Relaxed structures: Rb2MgZn2Se4

In Rb2MgZn2Se4, one Mg atom in 4 was replaced by Ca or Cu. All runs used one cell of 36 atoms, in which the atoms and the lattice relaxed.

Rb2MgZn2Se4 (started in C2/m), relaxed in B3LYP:
{"group": "P-1", "cell": {"a": 4.071, "b": 8.03, "c": 8.485, "alpha": 107.33, "beta": 103.87, "gamma": 90.03}, "sites": [["Mg", "1a", 0, 0, 0], ["Rb", "2i", 0.1235, 0.5362, 0.2475], ["Se", "2i", 0.2117, 0.1779, 0.423], ["Se", "2i", 0.4757, 0.2083, 0.9511], ["Zn", "2i", 0.3284, 0.015, 0.6569]]}

Ca substituting for Mg in Rb2MgZn2Se4 (C2/m), 1 in 4, relaxed in HSE06:
{"group": "P-1", "cell": {"a": 9.575, "b": 10.025, "c": 11.416, "alpha": 74.81, "beta": 75.37, "gamma": 71.19}, "sites": [["Ca", "1a", 0, 0, 0], ["Mg", "1h", 0.5, 0.5, 0.5], ["Mg", "2i", 0.2514, 0.7467, 0.7481], ["Rb", "2i", 0.1151, 0.136, 0.4251], ["Rb", "2i", 0.1362, 0.6152, 0.3228], ["Rb", "2i", 0.3664, 0.8831, 0.1794], ["Rb", "2i", 0.3864, 0.3613, 0.0736], ["Se", "2i", 0.0078, 0.5785, 0.8179], ["Se", "2i", 0.0388, 0.0065, 0.7376], ["Se", "2i", 0.2281, 0.7257, 0.9956], ["Se", "2i", 0.2381, 0.1735, 0.9287], ["Se", "2i", 0.2569, 0.3284, 0.5672], ["Se", "2i", 0.2856, 0.7555, 0.5017], ["Se", "2i", 0.4671, 0.4899, 0.7463], ["Se", "2i", 0.493, 0.9235, 0.6804], ["Zn", "2i", 0.0094, 0.6469, 0.0138], ["Zn", "2i", 0.2441, 0.0994, 0.7316], ["Zn", "2i", 0.2553, 0.4031, 0.7602], ["Zn", "2i", 0.4937, 0.8477, 0.4879]]}

Ca substituting for Mg in Rb2MgZn2Se4 (C2/m), 1 in 4, relaxed in PBEsol:
{"group": "P-1", "cell": {"a": 9.403, "b": 9.848, "c": 11.278, "alpha": 74.64, "beta": 75.32, "gamma": 71.67}, "sites": [["Ca", "1a", 0, 0, 0], ["Mg", "1h", 0.5, 0.5, 0.5], ["Mg", "2i", 0.2521, 0.7486, 0.7482], ["Rb", "2i", 0.118, 0.1353, 0.426], ["Rb", "2i", 0.1333, 0.6162, 0.3213], ["Rb", "2i", 0.3682, 0.8823, 0.1803], ["Rb", "2i", 0.3838, 0.3622, 0.0721], ["Se", "2i", 0.0088, 0.581, 0.8164], ["Se", "2i", 0.0339, 0.0083, 0.7374], ["Se", "2i", 0.2309, 0.7266, 0.9978], ["Se", "2i", 0.2392, 0.1722, 0.9301], ["Se", "2i", 0.2582, 0.3313, 0.5658], ["Se", "2i", 0.2809, 0.7569, 0.5002], ["Se", "2i", 0.4718, 0.4907, 0.7477], ["Se", "2i", 0.4913, 0.9207, 0.6824], ["Zn", "2i", 0.0099, 0.6466, 0.0148], ["Zn", "2i", 0.2426, 0.1012, 0.7316], ["Zn", "2i", 0.2572, 0.4031, 0.7614], ["Zn", "2i", 0.4926, 0.8489, 0.4864]]}

Ca substituting for Mg in Rb2MgZn2Se4 (C2/m), 1 in 4, relaxed in r2SCAN:
{"group": "P-1", "cell": {"a": 9.517, "b": 9.97, "c": 11.38, "alpha": 74.85, "beta": 75.34, "gamma": 71.4}, "sites": [["Ca", "1a", 0, 0, 0], ["Mg", "1h", 0.5, 0.5, 0.5], ["Mg", "2i", 0.252, 0.7476, 0.7479], ["Rb", "2i", 0.1161, 0.1361, 0.4251], ["Rb", "2i", 0.1353, 0.6156, 0.3223], ["Rb", "2i", 0.3667, 0.883, 0.1793], ["Rb", "2i", 0.3855, 0.3612, 0.0732], ["Se", "2i", 0.0085, 0.5787, 0.8179], ["Se", "2i", 0.0376, 0.0075, 0.7375], ["Se", "2i", 0.2285, 0.7258, 0.9964], ["Se", "2i", 0.2383, 0.1734, 0.9289], ["Se", "2i", 0.2577, 0.329, 0.5672], ["Se", "2i", 0.2845, 0.7565, 0.5009], ["Se", "2i", 0.4683, 0.4899, 0.7469], ["Se", "2i", 0.4919, 0.9228, 0.6808], ["Zn", "2i", 0.0097, 0.6468, 0.0142], ["Zn", "2i", 0.2434, 0.1002, 0.7316], ["Zn", "2i", 0.2561, 0.4029, 0.7609], ["Zn", "2i", 0.4933, 0.8484, 0.4871]]}

Ca substituting for Mg in Rb2MgZn2Se4 (C2/m), 1 in 4, relaxed in B3LYP:
{"group": "P-1", "cell": {"a": 9.799, "b": 10.307, "c": 11.541, "alpha": 75.24, "beta": 75.81, "gamma": 69.92}, "sites": [["Ca", "1a", 0, 0, 0], ["Mg", "1h", 0.5, 0.5, 0.5], ["Mg", "2i", 0.2351, 0.7307, 0.7536], ["Rb", "2i", 0.1134, 0.1343, 0.4264], ["Rb", "2i", 0.1389, 0.6133, 0.3256], ["Rb", "2i", 0.3638, 0.8845, 0.1794], ["Rb", "2i", 0.3913, 0.3573, 0.0771], ["Se", "2i", 0.0076, 0.5776, 0.8179], ["Se", "2i", 0.0441, 0.0015, 0.7388], ["Se", "2i", 0.2227, 0.7207, 0.9969], ["Se", "2i", 0.2388, 0.1707, 0.9286], ["Se", "2i", 0.251, 0.3216, 0.569], ["Se", "2i", 0.2911, 0.7517, 0.5054], ["Se", "2i", 0.4608, 0.4826, 0.7475], ["Se", "2i", 0.498, 0.0692, 0.3235], ["Zn", "2i", 0.0051, 0.6486, 0.0144], ["Zn", "2i", 0.2476, 0.0906, 0.7323], ["Zn", "2i", 0.2542, 0.3969, 0.7578], ["Zn", "2i", 0.4938, 0.8452, 0.4928]]}

Cu substituting for Mg in Rb2MgZn2Se4 (C2/m), 1 in 4, spin-polarized, relaxed in HSE06:
{"group": "P-1", "cell": {"a": 9.641, "b": 10.044, "c": 11.219, "alpha": 75.15, "beta": 75.42, "gamma": 69.36}, "sites": [["Cu", "1a", 0, 0, 0], ["Mg", "1h", 0.5, 0.5, 0.5], ["Mg", "2i", 0.2531, 0.7568, 0.7494], ["Rb", "2i", 0.1126, 0.1382, 0.4271], ["Rb", "2i", 0.1354, 0.6126, 0.3243], ["Rb", "2i", 0.3555, 0.888, 0.1743], ["Rb", "2i", 0.3867, 0.3678, 0.0733], ["Se", "2i", 0.0046, 0.5769, 0.8178], ["Se", "2i", 0.037, 0.0148, 0.7639], ["Se", "2i", 0.1989, 0.7531, 0.9999], ["Se", "2i", 0.2574, 0.3293, 0.5693], ["Se", "2i", 0.261, 0.1811, 0.9303], ["Se", "2i", 0.2825, 0.7649, 0.5007], ["Se", "2i", 0.4679, 0.4966, 0.7475], ["Se", "2i", 0.4959, 0.921, 0.6827], ["Zn", "2i", 0.0033, 0.3433, 0.9879], ["Zn", "2i", 0.248, 0.1018, 0.7441], ["Zn", "2i", 0.2606, 0.406, 0.7635], ["Zn", "2i", 0.4939, 0.8495, 0.4861]]}

Cu substituting for Mg in Rb2MgZn2Se4 (C2/m), 1 in 4, spin-polarized, relaxed in PBEsol:
{"group": "P-1", "cell": {"a": 9.456, "b": 9.858, "c": 11.089, "alpha": 74.82, "beta": 75.41, "gamma": 69.97}, "sites": [["Cu", "1a", 0, 0, 0], ["Mg", "1h", 0.5, 0.5, 0.5], ["Mg", "2i", 0.2496, 0.7531, 0.7506], ["Rb", "2i", 0.1156, 0.1367, 0.4293], ["Rb", "2i", 0.132, 0.6135, 0.3232], ["Rb", "2i", 0.3591, 0.8867, 0.1764], ["Rb", "2i", 0.3835, 0.369, 0.072], ["Se", "2i", 0.0077, 0.5799, 0.816], ["Se", "2i", 0.0315, 0.0133, 0.7651], ["Se", "2i", 0.2024, 0.7547, 0.0016], ["Se", "2i", 0.2588, 0.331, 0.5681], ["Se", "2i", 0.2589, 0.1769, 0.9327], ["Se", "2i", 0.2777, 0.7643, 0.4998], ["Se", "2i", 0.4733, 0.4953, 0.7492], ["Se", "2i", 0.4952, 0.9186, 0.6841], ["Zn", "2i", 0.0018, 0.3436, 0.9864], ["Zn", "2i", 0.2462, 0.1006, 0.7437], ["Zn", "2i", 0.2635, 0.403, 0.7651], ["Zn", "2i", 0.4918, 0.8508, 0.4853]]}

Cu substituting for Mg in Rb2MgZn2Se4 (C2/m), 1 in 4, spin-polarized, relaxed in r2SCAN:
{"group": "P-1", "cell": {"a": 9.577, "b": 9.984, "c": 11.181, "alpha": 75.15, "beta": 75.41, "gamma": 69.62}, "sites": [["Cu", "1a", 0, 0, 0], ["Mg", "1h", 0.5, 0.5, 0.5], ["Mg", "2i", 0.2513, 0.7544, 0.75], ["Rb", "2i", 0.1134, 0.1375, 0.428], ["Rb", "2i", 0.1344, 0.6129, 0.3241], ["Rb", "2i", 0.3566, 0.8879, 0.1749], ["Rb", "2i", 0.3857, 0.3684, 0.073], ["Se", "2i", 0.0062, 0.5778, 0.8174], ["Se", "2i", 0.0356, 0.0139, 0.7638], ["Se", "2i", 0.2006, 0.7524, 0.0007], ["Se", "2i", 0.2579, 0.3292, 0.5692], ["Se", "2i", 0.2593, 0.1796, 0.9309], ["Se", "2i", 0.2815, 0.7648, 0.5004], ["Se", "2i", 0.4691, 0.4951, 0.7484], ["Se", "2i", 0.4956, 0.9206, 0.6829], ["Zn", "2i", 0.0026, 0.3433, 0.9874], ["Zn", "2i", 0.2473, 0.1007, 0.7441], ["Zn", "2i", 0.2614, 0.4041, 0.7642], ["Zn", "2i", 0.4933, 0.8501, 0.4858]]}

Cu substituting for Mg in Rb2MgZn2Se4 (C2/m), 1 in 4, spin-polarized, relaxed in B3LYP:
{"group": "P-1", "cell": {"a": 9.863, "b": 10.35, "c": 11.33, "alpha": 75.77, "beta": 76.06, "gamma": 68.08}, "sites": [["Cu", "1a", 0, 0, 0], ["Mg", "1h", 0.5, 0.5, 0.5], ["Mg", "2i", 0.255, 0.7585, 0.7481], ["Rb", "2i", 0.1101, 0.1403, 0.4253], ["Rb", "2i", 0.1379, 0.6119, 0.3252], ["Rb", "2i", 0.3506, 0.8908, 0.1709], ["Rb", "2i", 0.3889, 0.3663, 0.0755], ["Se", "2i", 0.0009, 0.4271, 0.1808], ["Se", "2i", 0.0444, 0.0168, 0.7624], ["Se", "2i", 0.194, 0.7502, 0.9982], ["Se", "2i", 0.2535, 0.3265, 0.5701], ["Se", "2i", 0.2647, 0.1857, 0.9279], ["Se", "2i", 0.2878, 0.767, 0.5005], ["Se", "2i", 0.4616, 0.4958, 0.7469], ["Se", "2i", 0.4996, 0.0756, 0.3189], ["Zn", "2i", 0.0057, 0.3422, 0.9907], ["Zn", "2i", 0.2516, 0.1009, 0.7452], ["Zn", "2i", 0.2571, 0.4082, 0.7616], ["Zn", "2i", 0.4965, 0.8477, 0.488]]}
